Relaxed structures from a DFT study of Li on Si's site in SiO2 (P3221)

They can include metastable forms and reference structures, such as a clean host or a free molecule. Learned potentials proposed many of the starting structures, and made any amorphous part.

A periodic cell (LiO48Si23, charge -3), relaxed in r2SCAN:
72
Lattice="-4.9196 -8.521 0 -9.8392 0 0 0 0 -10.8317" pbc="T T T"
Si -8.489 -6.27 -10.776
Si -13.377 -6.228 -10.803
Si -6.153 -2.003 -10.725
O -11.897 -5.993 -10.238
O -9.513 -1.861 -10.222
O -4.659 -1.759 -10.155
O -7.041 -5.962 -10.134
O -2.198 -2.544 -9.758
O -9.478 -6.791 -9.646
O -4.587 -6.585 -9.645
O -7.147 -2.547 -9.598
Si -11.018 -6.772 -9.045
Si -3.608 -2.243 -9.033
Si -6.008 -6.389 -8.936
Si -8.632 -2.354 -8.9
O -11.559 -8.183 -8.731
O -9.184 -3.891 -8.583
O -6.514 -7.798 -8.345
O -4.098 -3.587 -8.305
O -3.424 -1.086 -7.938
O -10.936 -5.665 -7.821
O -6.044 -5.22 -7.82
O -8.816 -1.484 -7.639
Si -10.03 -4.439 -7.322
Li -7.755 0.001 -7.223
Si -2.485 0 -7.221
Si -5.109 -4.082 -7.12
O -13.737 -7.035 -6.806
O -10.965 -3.3 -6.623
O -6.017 -2.858 -6.619
O -8.342 -7.434 -6.504
O -9.02 -4.933 -6.136
O -1.595 -0.723 -6.098
O -4.261 -4.629 -5.858
O -6.639 -0.338 -5.716
Si -3.712 -6.168 -5.543
Si -10.928 -2.132 -5.506
Si -8.527 -6.277 -5.409
Si -6.099 -1.748 -5.398
O -12.065 -5.98 -4.846
O -9.506 -1.938 -4.799
O -4.559 -1.731 -4.796
O -7.117 -5.977 -4.684
O -9.577 -6.762 -4.287
O -2.121 -2.559 -4.309
O -4.593 -6.662 -4.222
O -6.977 -2.526 -4.205
Si -11.071 -6.518 -3.717
Si -3.569 -2.251 -3.667
Si -6.034 -6.459 -3.586
Si -8.457 -2.292 -3.64
O -6.516 -7.856 -2.935
O -11.549 -7.827 -2.908
O -8.945 -3.661 -2.921
O -4.132 -3.563 -2.917
O -10.926 -5.36 -2.571
O -8.503 -1.108 -2.521
O -3.445 -1.113 -2.509
O -5.991 -5.355 -2.404
Si -9.963 -4.302 -1.848
Si -5.042 -4.218 -1.764
Si -7.571 0.001 -1.806
Si -2.53 0.001 -1.806
O -10.911 -3.164 -1.208
O -13.422 -7.41 -1.092
O -8.364 -7.406 -1.104
O -6.006 -3.158 -1.043
O -9.056 -4.959 -0.693
O -4.027 -4.859 -0.687
O -6.635 -0.695 -0.7
O -1.6 -0.665 -0.673
Si -10.955 -2.062 -0.025

A periodic cell (LiO48Si23, charge -1), relaxed in r2SCAN:
72
Lattice="-4.9196 -8.521 0 -9.8392 0 0 0 0 -10.8317" pbc="T T T"
Si -6.11 -2.156 -10.757
Si -13.401 -6.332 -10.73
Si -8.705 -6.34 -10.741
O -4.677 -1.861 -10.079
O -9.554 -1.677 -10.057
O -7.335 -5.953 -10.009
O -4.861 -6.584 -9.857
O -2.163 -2.567 -9.806
O -12.143 -6.448 -9.724
O -7.196 -2.59 -9.67
O -9.684 -7.002 -9.622
Si -6.172 -6.381 -8.98
Si -3.548 -2.315 -9.025
Si -8.63 -2.413 -8.9
Si -10.996 -6.871 -8.661
O -9.293 -3.91 -8.63
O -6.526 -7.814 -8.337
O -3.931 -3.716 -8.316
O -11.204 -8.428 -7.952
O -6.043 -5.222 -7.862
O -3.428 -1.135 -7.92
O -10.798 -5.743 -7.552
O -8.592 -1.693 -7.518
Si -7.441 -8.518 -7.222
Si -9.96 -4.387 -7.237
Si -5.041 -4.134 -7.202
Li -8.255 -0.012 -7.21
O -13.52 -6.845 -6.927
O -5.875 -2.779 -6.879
O -10.96 -3.293 -6.583
O -8.344 -7.381 -6.518
O -6.309 -0.095 -6.478
O -8.854 -4.803 -6.119
O -1.601 -0.7 -6.11
O -4.376 -4.623 -5.813
Si -6.068 -1.65 -5.771
Si -3.717 -6.122 -5.546
Si -1.244 -2.132 -5.466
Si -8.469 -6.204 -5.41
O -12.122 -5.945 -4.775
O -4.749 -1.517 -4.82
O -7.209 -2.067 -4.7
O -7.087 -5.951 -4.625
O -9.764 -1.925 -4.601
O -4.642 -6.855 -4.387
O -9.6 -6.664 -4.361
O -2.398 -2.556 -4.426
Si -11.035 -6.369 -3.685
Si -8.479 -2.184 -3.708
Si -3.773 -2.179 -3.698
Si -6.004 -6.576 -3.596
O -6.612 -7.935 -2.974
O -4.308 -3.527 -2.989
O -11.425 -7.71 -2.86
O -8.688 -3.593 -2.892
O -10.863 -5.122 -2.67
O -8.362 -1.035 -2.586
O -3.568 -1.119 -2.487
O -5.761 -5.58 -2.344
Si -9.841 -4.169 -1.874
Si -7.417 0 -1.802
Si -2.631 0 -1.801
Si -4.91 -4.351 -1.741
O -10.691 -2.942 -1.265
O -8.488 -7.404 -1.113
O -13.277 -7.484 -1.017
O -5.933 -3.393 -0.951
O -3.758 -4.924 -0.72
O -6.507 -0.812 -0.743
O -9.243 -4.999 -0.629
O -1.691 -0.587 -0.629
Si -10.923 -1.947 -0.009

A periodic cell (LiO48Si23, charge +1), relaxed in r2SCAN:
72
Lattice="-4.9196 -8.521 0 -9.8392 0 0 0 0 -10.8317" pbc="T T T"
Si -10.943 -2.034 -10.719
Si -8.888 -6.507 -10.563
O -5.164 -6.29 -10.361
O -4.67 -1.827 -10.035
O -12.467 -5.817 -9.809
O -7.163 -2.689 -9.846
O -9.626 -1.651 -9.791
O -10.188 -7 -9.683
O -2.192 -2.731 -9.742
O -7.676 -6.344 -9.518
Si -6.141 -6.235 -9.093
Si -8.478 -2.48 -8.979
Si -3.487 -2.128 -8.986
Si -11.428 -6.463 -8.771
O -9.132 -3.845 -8.442
O -2.997 -0.753 -8.297
O -5.866 -4.918 -8.213
O -5.903 -7.525 -8.108
O -12.572 -7.437 -7.955
O -3.975 -3.132 -7.838
O -10.888 -5.547 -7.587
O -8.136 -1.616 -7.559
Li -9.205 -0.003 -7.41
Si -7.045 -8.386 -7.3
O -6.713 -1.548 -7.172
Si -9.869 -4.397 -7.113
Si -4.889 -4.239 -7.126
O -12.565 -7.661 -6.479
O -8.102 -7.524 -6.462
O -3.915 -5.331 -6.468
O -10.725 -3.273 -6.357
O -1.058 -0.697 -6.37
O -8.768 -4.995 -6.11
O -5.768 -3.614 -5.934
Si -6.407 -2.171 -5.619
Si -13.153 -6.413 -5.476
Si -8.294 -6.343 -5.372
Si -1.264 -2.025 -5.428
O -2.816 -2.013 -5.041
O -7.76 -2.256 -4.784
O -5.293 -1.353 -4.76
O -6.854 -6.096 -4.721
O -11.869 -5.927 -4.654
O -4.427 -6.988 -4.431
O -9.382 -6.777 -4.265
O -10.221 -1.966 -4.09
Si -3.969 -1.848 -3.925
Si -5.801 -6.588 -3.612
Si -10.8 -6.469 -3.557
Si -8.733 -2.213 -3.498
O -4.204 -3.308 -3.281
O -11.335 -7.824 -2.875
O -6.421 -7.8 -2.751
O -8.665 -3.631 -2.707
O -3.53 -0.884 -2.707
O -5.584 -5.384 -2.582
O -10.681 -5.306 -2.454
O -8.372 -1.008 -2.498
Si -4.823 -4.09 -2.023
Si -12.325 -8.462 -1.773
Si -7.502 -8.49 -1.759
Si -9.734 -4.279 -1.661
O -5.83 -3.124 -1.215
O -13.196 -7.286 -1.098
O -10.572 -3.046 -1.067
O -3.688 -4.642 -1.005
O -8.502 -7.499 -0.95
O -6.561 -0.673 -0.607
O -1.748 -0.74 -0.599
O -9.092 -5.047 -0.399
Si -3.697 -6.022 -0.167
Si -6.039 -2.074 -0.011

A periodic cell (LiO48Si23, charge +3), relaxed in r2SCAN:
72
Lattice="-4.9196 -8.521 0 -9.8392 0 0 0 0 -10.8317" pbc="T T T"
Si -8.526 -6.267 -10.741
O -9.593 -2.114 -10.355
O -12.103 -5.911 -10.22
O -7.104 -2.898 -10.111
O -4.757 -1.708 -10.122
O -7.165 -5.909 -9.985
Si -8.624 -3.314 -9.93
O -9.662 -6.778 -9.735
O -4.688 -6.695 -9.731
O -2.263 -2.439 -9.632
Si -11.12 -6.481 -9.101
Si -3.724 -2.226 -8.998
Si -6.059 -6.493 -8.936
O -11.49 -8.025 -8.552
O -9.005 -3.941 -8.526
O -6.601 -7.913 -8.398
O -4.219 -3.596 -8.33
O -11.01 -5.488 -7.842
O -3.665 -1.061 -7.842
O -5.874 -5.5 -7.677
O -12.744 -8.082 -7.63
Si -10.01 -4.326 -7.3
Li -10.143 -8.465 -7.18
Si -7.508 -8.515 -7.225
Si -5.075 -4.22 -7.118
O -7.754 -0.714 -7.062
O -10.855 -3.067 -6.76
O -8.543 -7.418 -6.585
O -6.125 -3.129 -6.535
O -9.111 -4.887 -6.088
O -1.674 -0.619 -6.072
O -6.661 -0.573 -5.963
O -4.04 -4.583 -5.912
Si -10.997 -2.042 -5.519
Si -8.607 -6.258 -5.425
Si -6.221 -2.07 -5.335
O -7.153 -6.041 -4.782
O -9.607 -1.857 -4.751
O -4.765 -1.724 -4.716
Si -3.683 -5.186 -4.491
O -2.261 -2.584 -4.446
O -9.653 -6.785 -4.314
O -11.998 -5.585 -4.295
O -7.183 -2.589 -4.172
O -4.648 -6.388 -4.063
Si -3.628 -2.223 -3.703
Si -6.194 -6.432 -3.558
Si -8.642 -2.294 -3.547
Si -10.975 -6.534 -3.442
O -4.114 -3.874 -3.288
O -11.625 -7.933 -3.01
O -6.584 -7.869 -2.961
O -9.149 -3.659 -2.828
O -3.478 -1.197 -2.475
O -6.253 -5.259 -2.419
O -8.59 -1.145 -2.422
O -10.635 -5.704 -2.079
Si -5.135 -4.228 -1.909
Si -12.568 -8.507 -1.819
Si -7.51 -8.51 -1.808
Si -10.061 -4.275 -1.677
O -5.735 -2.811 -1.506
O -13.465 -7.307 -1.227
O -11.194 -3.266 -1.152
O -8.374 -7.285 -1.143
O -4.208 -4.819 -0.753
O -1.681 -0.647 -0.652
O -6.735 -0.581 -0.619
O -9.025 -4.618 -0.309
Si -6.082 -1.968 -0.153
Si -3.703 -6.201 -0.065
Si -1.301 -2.075 -0.029

A periodic cell (LiO48Si23, charge -2, atomic moments summing to 0.8 μB), relaxed in r2SCAN:
72
Lattice="-4.9196 -8.521 0 -9.8392 0 0 0 0 -10.8317" pbc="T T T"
Si -8.484 -6.25 -10.799
Si -13.411 -6.246 -10.807
Si -6.133 -1.999 -10.762
O -11.931 -6.039 -10.22
O -7.032 -5.966 -10.158
O -9.514 -1.859 -10.232
O -4.649 -1.751 -10.173
O -2.185 -2.532 -9.733
O -9.471 -6.745 -9.646
O -4.592 -6.653 -9.637
O -7.123 -2.538 -9.623
Si -10.988 -6.697 -9.036
Si -6.027 -6.427 -8.959
Si -3.614 -2.245 -9.039
Si -8.606 -2.349 -8.949
O -11.484 -8.136 -8.636
O -9.136 -3.853 -8.528
O -6.551 -7.825 -8.358
O -4.119 -3.603 -8.342
O -3.467 -1.105 -7.916
O -10.946 -5.595 -7.823
O -6.027 -5.276 -7.824
O -8.766 -1.418 -7.701
Si -10.021 -4.394 -7.288
Li -12.62 -8.52 -7.216
Si -7.452 -8.52 -7.221
Si -5.1 -4.123 -7.153
O -13.681 -7.092 -6.751
O -10.949 -3.24 -6.621
O -6.025 -2.921 -6.621
O -8.387 -7.414 -6.528
O -9.045 -4.918 -6.097
O -1.632 -0.693 -6.083
O -4.218 -4.664 -5.91
O -6.566 -0.384 -5.797
Si -3.687 -6.17 -5.497
Si -10.946 -2.091 -5.483
Si -8.536 -6.276 -5.403
Si -6.067 -1.822 -5.405
O -12.044 -5.988 -4.819
O -9.508 -1.87 -4.809
O -4.55 -1.777 -4.794
O -7.108 -5.987 -4.71
O -9.569 -6.773 -4.269
O -2.109 -2.553 -4.283
O -4.599 -6.669 -4.219
O -7.009 -2.488 -4.223
Si -11.053 -6.525 -3.681
Si -6.05 -6.472 -3.588
Si -8.489 -2.278 -3.637
Si -3.562 -2.271 -3.642
O -8.99 -3.658 -2.959
O -11.556 -7.862 -2.934
O -6.54 -7.869 -2.948
O -4.112 -3.605 -2.923
O -10.925 -5.391 -2.519
O -8.508 -1.126 -2.493
O -3.47 -1.128 -2.49
O -6.002 -5.364 -2.409
Si -9.97 -4.291 -1.843
Si -5.048 -4.231 -1.77
Si -7.576 -0.001 -1.805
Si -2.552 0 -1.805
O -10.926 -3.158 -1.204
O -13.429 -7.396 -1.121
O -8.389 -7.393 -1.119
O -6.003 -3.13 -1.096
O -9.039 -4.919 -0.688
O -4.072 -4.864 -0.651
O -6.642 -0.661 -0.672
O -1.619 -0.651 -0.664
Si -10.969 -2.05 -0.026

A periodic cell (LiO48Si23, atomic moments summing to 0.8 μB), relaxed in r2SCAN:
72
Lattice="-4.9196 -8.521 0 -9.8392 0 0 0 0 -10.8317" pbc="T T T"
Si -6.128 -1.973 -10.779
Si -8.768 -6.494 -10.656
Si -10.959 -1.997 -10.728
O -4.916 -6.199 -10.143
O -12.139 -5.684 -10.077
O -4.757 -1.702 -9.981
O -9.998 -7.057 -9.779
O -7.208 -2.685 -9.801
O -2.273 -2.622 -9.793
O -9.658 -1.641 -9.78
O -7.505 -6.35 -9.676
Si -11.343 -6.59 -8.975
Si -6.054 -6.276 -9.032
Si -3.563 -2.103 -8.976
Si -8.535 -2.489 -8.943
O -12.357 -7.728 -8.48
O -9.234 -3.856 -8.472
O -3.09 -0.786 -8.176
O -5.896 -7.64 -8.139
O -5.948 -5.03 -8.018
O -4.019 -3.25 -7.957
O -10.888 -5.695 -7.705
Li -13.851 -8.394 -7.61
O -8.186 -1.699 -7.495
Si -7.003 -8.467 -7.259
Si -9.952 -4.515 -7.173
O -6.748 -1.586 -7.173
Si -4.862 -4.295 -7.07
O -7.947 -7.546 -6.353
O -3.857 -5.347 -6.407
O -1.073 -0.856 -6.38
O -10.824 -3.443 -6.349
O -8.805 -5.066 -6.187
O -12.995 -7.884 -6.08
O -5.669 -3.552 -5.899
Si -6.396 -2.143 -5.621
Si -13.182 -6.462 -5.359
Si -8.261 -6.322 -5.353
Si -1.298 -2.161 -5.439
O -2.848 -2.148 -5.019
O -7.732 -2.31 -4.773
O -5.297 -1.299 -4.755
O -11.802 -5.941 -4.688
O -6.88 -5.908 -4.653
O -9.332 -6.781 -4.235
O -4.423 -6.666 -4.15
O -10.231 -2.068 -4.113
Si -4.011 -1.903 -3.93
Si -10.766 -6.448 -3.562
Si -5.88 -6.436 -3.504
Si -8.728 -2.183 -3.519
O -4.387 -3.34 -3.292
O -6.459 -7.796 -2.861
O -11.283 -7.77 -2.796
O -3.495 -0.978 -2.708
O -8.617 -3.546 -2.646
O -8.398 -0.906 -2.594
O -10.635 -5.242 -2.499
O -5.841 -5.325 -2.337
Si -4.956 -4.034 -1.958
Si -7.479 -8.506 -1.832
Si -12.382 -8.383 -1.788
Si -9.705 -4.241 -1.658
O -13.273 -7.187 -1.175
O -5.873 -2.98 -1.171
O -8.456 -7.467 -1.078
O -3.753 -4.551 -1.014
O -10.583 -3.048 -1.04
O -1.687 -0.692 -0.658
O -6.729 -0.611 -0.556
O -9.017 -5.021 -0.438
Si -3.581 -5.924 -0.178

A periodic cell (LiO48Si23, charge +2, atomic moments summing to 0.9 μB), relaxed in r2SCAN:
72
Lattice="-4.9196 -8.521 0 -9.8392 0 0 0 0 -10.8317" pbc="T T T"
Si -8.509 -6.258 -10.74
O -9.564 -2.103 -10.371
O -12.084 -5.912 -10.22
O -7.073 -2.902 -10.122
O -4.702 -1.738 -10.149
O -7.142 -5.892 -9.995
Si -8.599 -3.309 -9.947
O -9.644 -6.722 -9.751
O -4.699 -6.7 -9.74
O -2.229 -2.443 -9.623
Si -11.127 -6.545 -9.074
Si -3.698 -2.239 -8.991
Si -6.056 -6.481 -8.93
O -11.501 -7.987 -8.527
O -8.958 -3.907 -8.53
O -6.618 -7.894 -8.383
O -4.197 -3.611 -8.332
O -10.997 -5.422 -7.897
O -3.654 -1.082 -7.839
O -13.393 -8.202 -7.732
O -5.86 -5.492 -7.671
Si -9.988 -4.316 -7.321
Li -10.355 -8.509 -7.191
Si -7.537 -8.515 -7.218
Si -5.062 -4.206 -7.104
O -8.45 -0.652 -7.024
O -10.801 -3.037 -6.759
O -8.564 -7.422 -6.588
O -6.085 -3.127 -6.508
O -9.102 -4.891 -6.099
O -1.688 -0.619 -6.065
O -4.015 -4.607 -5.907
O -6.63 -0.564 -5.932
Si -10.972 -2.031 -5.509
Si -8.605 -6.263 -5.438
Si -6.213 -1.976 -5.357
O -7.138 -6.063 -4.804
O -9.6 -1.817 -4.721
O -4.722 -1.781 -4.695
Si -3.67 -5.196 -4.482
O -2.214 -2.601 -4.428
O -9.614 -6.762 -4.283
O -11.982 -5.594 -4.293
O -7.148 -2.6 -4.182
O -4.633 -6.402 -4.057
Si -3.59 -2.24 -3.699
Si -6.185 -6.437 -3.571
Si -8.589 -2.281 -3.562
Si -10.95 -6.525 -3.437
O -4.063 -3.901 -3.271
O -11.586 -7.918 -2.98
O -6.568 -7.871 -2.963
O -9.125 -3.644 -2.846
O -3.433 -1.221 -2.457
O -6.249 -5.265 -2.431
O -8.545 -1.152 -2.412
O -10.605 -5.677 -2.08
Si -5.112 -4.256 -1.915
Si -12.53 -8.512 -1.807
Si -7.486 -8.512 -1.802
Si -10.033 -4.244 -1.686
O -5.697 -2.833 -1.511
O -13.449 -7.335 -1.206
O -8.343 -7.275 -1.15
O -11.176 -3.244 -1.165
O -4.197 -4.849 -0.754
O -6.684 -0.593 -0.624
O -1.659 -0.637 -0.636
O -8.982 -4.596 -0.331
Si -6.04 -1.98 -0.158
Si -3.673 -6.22 -0.046
Si -1.277 -2.071 -0.025

A periodic cell (LiO48Si23, charge -1), relaxed in r2SCAN:
72
Lattice="-4.9196 -8.521 0 -9.8392 0 0 0 0 -10.8317" pbc="T T T"
Si -6.033 -1.972 -10.764
Si -10.838 -2.004 -10.649
O -6.865 -6.095 -10.255
O -11.811 -5.788 -10.313
O -4.518 -1.796 -10.249
O -9.468 -1.603 -9.832
O -4.409 -6.676 -9.664
O -9.359 -6.654 -9.645
O -6.974 -2.381 -9.511
O -2.083 -2.443 -9.541
Si -10.916 -6.567 -9.142
Si -5.889 -6.544 -9.043
Si -3.584 -2.214 -9
O -11.53 -7.965 -8.867
Si -8.389 -2.281 -8.791
O -6.483 -7.923 -8.436
O -9.018 -3.706 -8.382
O -4.114 -3.563 -8.303
O -10.864 -5.503 -7.873
O -5.897 -5.43 -7.887
O -3.59 -1.011 -7.928
Li -12.804 -8.069 -7.651
Si -7.496 -8.453 -7.288
O -8.256 -1.508 -7.274
Si -9.987 -4.331 -7.23
Si -5.021 -4.288 -7.171
O -8.368 -7.28 -6.618
O -6.151 -3.299 -6.588
O -10.915 -3.154 -6.615
O -7.026 -0.955 -6.649
O -13.769 -7.182 -6.536
O -1.729 -0.645 -6.127
O -9.044 -4.845 -6.014
O -4.127 -4.687 -5.898
Si -6.351 -2.083 -5.588
Si -1.332 -2.051 -5.467
Si -8.497 -6.23 -5.398
Si -3.669 -6.187 -5.381
O -4.967 -1.604 -4.87
O -11.986 -5.986 -4.781
O -7.056 -6.022 -4.711
O -9.877 -1.755 -4.57
O -2.528 -2.569 -4.516
O -7.355 -2.446 -4.404
O -9.527 -6.758 -4.266
O -4.545 -6.555 -4.037
Si -3.896 -2.191 -3.761
Si -10.996 -6.497 -3.629
Si -8.713 -2.219 -3.58
Si -6.056 -6.501 -3.529
O -11.511 -7.905 -3.02
O -6.523 -7.94 -2.958
O -4.488 -3.5 -3.032
O -9.099 -3.632 -2.935
O -3.543 -1.125 -2.591
O -10.895 -5.416 -2.409
O -8.493 -1.112 -2.426
O -6.135 -5.423 -2.322
Si -12.405 -8.52 -1.825
Si -5.174 -4.253 -1.769
Si -2.534 -0.11 -1.833
Si -9.896 -4.338 -1.727
O -8.363 -7.539 -1.085
O -13.261 -7.358 -1.126
O -6.097 -3.214 -0.964
O -10.66 -3.223 -0.855
O -8.807 -5.002 -0.767
O -4.051 -4.849 -0.768
O -1.566 -0.782 -0.714
O -6.501 -0.675 -0.746
Si -8.349 -6.336 -0.005
Si -13.278 -6.165 -0.034

A periodic cell (LiO48Si23, charge -1), relaxed in r2SCAN:
72
Lattice="-4.9196 -8.521 0 -9.8392 0 0 0 0 -10.8317" pbc="T T T"
Si -6.06 -1.94 -10.759
Si -10.852 -1.998 -10.643
O -11.824 -5.755 -10.314
O -6.877 -6.074 -10.234
O -4.546 -1.749 -10.247
O -9.489 -1.621 -9.804
O -4.417 -6.667 -9.683
O -9.38 -6.642 -9.66
O -2.122 -2.446 -9.563
O -6.988 -2.396 -9.515
Si -10.933 -6.55 -9.152
Si -5.89 -6.557 -9.046
Si -3.615 -2.196 -9.007
O -11.557 -7.942 -8.873
Si -8.4 -2.306 -8.783
O -6.482 -7.944 -8.454
O -9.019 -3.743 -8.392
O -4.184 -3.534 -8.321
O -10.879 -5.507 -7.863
O -5.869 -5.481 -7.856
O -3.595 -1.007 -7.92
Li -12.636 -8.057 -7.495
Si -7.49 -8.453 -7.291
Si -9.987 -4.34 -7.225
Si -4.992 -4.328 -7.162
O -8.211 -1.595 -7.247
O -6.929 -1.056 -6.726
O -8.349 -7.264 -6.629
O -10.892 -3.136 -6.628
O -13.753 -7.354 -6.374
O -6.112 -3.418 -6.447
O -1.738 -0.643 -6.119
O -9.052 -4.85 -6.001
O -3.987 -4.766 -5.997
Si -6.313 -2.114 -5.567
Si -1.324 -2.048 -5.47
Si -8.466 -6.226 -5.398
Si -3.622 -6.234 -5.347
O -4.934 -1.594 -4.87
O -11.929 -6.024 -4.778
O -7.018 -6.006 -4.727
O -9.885 -1.744 -4.558
O -2.517 -2.59 -4.528
O -7.344 -2.372 -4.385
O -9.468 -6.768 -4.245
O -4.509 -6.441 -3.976
Si -3.867 -2.179 -3.758
Si -10.94 -6.506 -3.615
Si -8.71 -2.175 -3.572
Si -6.037 -6.453 -3.515
O -11.459 -7.904 -2.988
O -4.481 -3.478 -3.03
O -6.489 -7.898 -2.946
O -9.066 -3.592 -2.918
O -3.495 -1.107 -2.6
O -10.852 -5.401 -2.416
O -8.51 -1.055 -2.429
O -6.163 -5.374 -2.31
Si -12.412 -8.479 -1.819
Si -5.186 -4.212 -1.767
Si -2.505 -0.08 -1.832
Si -9.876 -4.309 -1.727
O -13.264 -7.291 -1.161
O -8.349 -7.514 -1.09
O -6.11 -3.151 -0.994
O -10.665 -3.205 -0.863
O -8.797 -4.971 -0.754
O -4.078 -4.799 -0.744
O -1.551 -0.757 -0.703
O -6.558 -0.633 -0.701
Si -8.352 -6.315 -0.003
Si -13.291 -6.126 -0.041

A periodic cell (LiO108Si53, charge -3), relaxed in r2SCAN:
162
Lattice="7.3794 -4.2605 -10.8317 0 8.521 -10.8317 7.3794 4.2605 10.8317" pbc="T T T"
O 8.409 5.746 -17.627
O 5.729 3.588 -16.901
Si 6.308 2.204 -16.318
O 7.73 2.403 -15.621
O 7.708 6.097 -15.021
Si 8.768 1.974 -14.472
Si 11.071 6.28 -14.534
Si 6.253 6.298 -14.413
O 8.201 0.615 -13.785
O 5.703 4.93 -13.754
O 10.622 4.942 -13.759
O 11.187 7.424 -13.361
O 8.764 3.117 -13.31
O 6.264 7.425 -13.246
Si 9.678 4.269 -12.657
Si 7.259 0 -12.637
Si 4.778 4.284 -12.602
O 6.299 1.125 -11.975
O 8.724 5.385 -11.978
O 3.808 5.357 -11.912
O 8.2 -0.616 -11.488
O 5.742 3.641 -11.471
O 10.604 3.638 -11.479
O 3.241 7.839 -11.513
O 8.158 7.91 -11.464
O 13.083 7.852 -11.52
Si 6.239 2.256 -10.822
Si 8.662 6.514 -10.83
Si 3.691 6.501 -10.738
O 7.703 2.465 -10.183
O 5.189 6.724 -10.162
O 10.119 6.761 -10.183
O 7.73 -2.405 -9.653
O 10.161 1.762 -9.665
O 7.658 6.009 -9.673
O 12.591 5.997 -9.716
O 5.222 1.808 -9.649
O 2.697 5.964 -9.61
Si 6.308 -2.206 -8.956
Si 8.704 1.979 -9.01
Si 3.778 2.059 -8.978
Si 6.202 6.255 -9.008
Si 11.161 6.274 -9.046
Si 1.212 6.195 -8.927
O 3.233 8.92 -8.711
O 10.638 4.899 -8.384
O 8.209 9.145 -8.38
O 13.108 9.191 -8.373
O 8.197 0.622 -8.322
O 5.719 4.876 -8.33
O 8.763 3.137 -7.881
O 6.347 7.376 -7.864
O 11.257 7.406 -7.9
O 6.257 -1.038 -7.835
O 3.828 3.174 -7.814
O 1.029 7.034 -7.646
Si 9.715 4.258 -7.228
Si 4.719 4.366 -7.154
Li 2.104 8.52 -7.222
Si 7.262 8.521 -7.22
Si 12.217 8.521 -7.221
Si 7.219 0.064 -7.143
O 6.259 1.292 -6.658
O 11.208 1.086 -6.628
O 13.636 5.297 -6.608
O 8.795 5.394 -6.554
O 3.814 5.543 -6.587
O 6.348 9.666 -6.577
O 11.258 9.635 -6.54
O 3.258 -0.639 -6.057
O 0.816 3.637 -6.12
O 10.655 3.599 -6.095
O 8.208 7.896 -6.06
O 5.634 3.728 -5.969
O 8.036 -0.386 -5.834
O 3.232 8.12 -5.733
Si 8.592 -1.936 -5.514
Si 11.157 2.2 -5.464
Si 3.782 -2.014 -5.395
Si 1.325 2.28 -5.432
Si 6.2 2.325 -5.418
Si 8.725 6.521 -5.397
Si 3.74 6.705 -5.4
O 10.076 -1.705 -4.83
O 2.782 2.497 -4.778
O 7.667 2.544 -4.767
O 12.603 2.451 -4.793
O 5.296 6.695 -4.82
O 10.192 6.761 -4.772
O 5.211 -1.736 -4.725
O 5.229 1.744 -4.253
O 10.134 1.744 -4.298
O 12.659 6.003 -4.293
O 5.189 10.319 -4.28
O 10.12 10.281 -4.257
O 2.861 5.944 -4.197
O 7.747 6.009 -4.222
Si 3.774 1.995 -3.602
Si 8.688 2.006 -3.634
Si 13.619 2.004 -3.62
Si 6.246 6.222 -3.641
Si 11.223 6.263 -3.627
Si 8.662 10.527 -3.611
O 3.226 0.622 -2.962
O 13.123 0.618 -2.972
O 5.751 4.839 -2.969
O 10.688 4.89 -2.962
O 8.158 9.132 -2.976
O 8.166 0.653 -2.94
O 8.817 3.134 -2.478
O 13.679 3.136 -2.468
O 6.308 7.33 -2.457
O 11.273 7.377 -2.456
O 8.723 11.657 -2.463
O 3.859 3.11 -2.437
Si 2.299 -0.009 -1.784
Si 7.222 0.032 -1.788
Si 12.158 -0.024 -1.84
Si 4.796 4.26 -1.805
Si 9.752 4.26 -1.805
Si 7.221 8.489 -1.821
O 11.273 1.143 -1.155
O 6.309 1.191 -1.152
O 3.859 5.411 -1.173
O 6.264 9.617 -1.195
O 1.386 1.145 -1.132
O 8.818 5.388 -1.134
O 8.165 7.867 -0.668
O 10.685 3.629 -0.647
O 5.75 3.681 -0.64
Si 1.389 2.287 0.031
Si 6.246 2.299 0.032
Si 11.222 2.257 0.017
Si 3.773 6.526 -0.009
Si 8.688 6.515 0.024
Si 6.253 10.744 -0.028
O 7.747 2.512 0.613
O 2.861 2.577 0.588
O 5.229 6.776 0.643
O 7.708 10.946 0.581
O 12.659 2.515 0.682
O 10.133 6.776 0.689
O 5.296 1.825 1.211
O 10.192 1.758 1.162
O 7.666 5.974 1.156
Si 3.74 1.814 1.79
Si 8.725 1.999 1.788
Si 6.2 6.194 1.807
O 8.036 8.906 2.223
O 5.634 4.791 2.357
O 10.655 4.92 2.485
O 8.795 3.127 2.945
O 3.815 2.976 2.978
O 6.259 7.227 3.048
Si 4.719 4.154 3.544
Si 7.218 8.455 3.532
Si 9.715 4.262 3.618
O 8.764 5.383 4.27
O 5.719 3.645 4.72
Si 6.203 2.266 5.398
O 7.658 2.512 6.064
O 7.704 6.055 6.573
